Relaxed structures: Bi2AlRuO6

In Bi2AlRuO6, every Bi atom was replaced by Sc, Ti or La. Each began in the structure of Bi2AlRuO6, and the atoms and the lattice relaxed within its symmetry.

Bi2AlRuO6 (R3), spin-polarized, relaxed in PBE (VASP):
{"group": "R3", "cell": {"a": 5.605, "c": 13.251}, "sites": [["Al", "3a", 0, 0, 0.2185], ["Bi", "3a", 0, 0, 0.4867], ["Bi", "3a", 0, 0, 0.9865], ["O", "9b", 0.0052, 0.4305, 0.9578], ["O", "9b", 0.1059, 0.7419, 0.7908], ["Ru", "3a", 0, 0, 0.7163]]}

Ti2AlRuO6 (R3), spin-polarized, relaxed in PBE (VASP):
{"group": "R3", "cell": {"a": 4.998, "c": 14.095}, "sites": [["Al", "3a", 0, 0, 0.2131], ["O", "9b", 0.0062, 0.3459, 0.9453], ["O", "9b", 0.0133, 0.7079, 0.1206], ["Ru", "3a", 0, 0, 0.7066], ["Ti", "3a", 0, 0, 0.0169], ["Ti", "3a", 0, 0, 0.5197]]}

La2AlRuO6 (R-3), spin-polarized, relaxed in PBE (VASP):
{"group": "R-3", "cell": {"a": 5.593, "c": 13.186}, "sites": [["Al", "3a", 0, 0, 0], ["La", "6c", 0, 0, 0.2502], ["O", "18f", 0.0164, 0.4405, 0.7486], ["Ru", "3b", 0, 0, 0.5]]}
